Relaxed structures: SnS2

In SnS2, a fraction x of the S atoms was replaced by Se. Every composition used one cell of 12 atoms with 8 of these sites, and the atoms and the lattice relaxed.

Sn2SeS3 (R-3m), relaxed in PBE:
{"group": "R-3m", "cell": {"a": 7.615, "c": 18.194}, "sites": [["S", "18h", 0.0152, 0.5076, 0.7517], ["Se", "6c", 0, 0, 0.2555], ["Sn", "3a", 0, 0, 0], ["Sn", "9d", 0, 0.5, 0.5]]}

Sn4Se5S3 (Cm), relaxed in PBE:
{"group": "Cm", "cell": {"a": 13.28, "b": 7.603, "c": 7.793, "beta": 125.27}, "sites": [["S", "2a", 0.1174, 0.5, 0.8477], ["S", "2a", 0.1189, 0.5, 0.3839], ["S", "2a", 0.1341, 0, 0.4012], ["Se", "2a", 0.1245, 0, 0.8743], ["Se", "4b", 0.3732, 0.254, 0.3715], ["Se", "4b", 0.378, 0.2534, 0.8762], ["Sn", "2a", 0.3756, 0, 0.6237], ["Sn", "2a", 0.377, 0, 0.1268], ["Sn", "4b", 0.125, 0.2514, 0.6235]]}

SnSe2 (Fd-3m), relaxed in PBE:
{"group": "Fd-3m", "origin": 2, "cell": {"a": 11.059}, "sites": [["Se", "32e", 0.0013, 0.0013, 0.2487], ["Sn", "16c", 0, 0, 0]]}
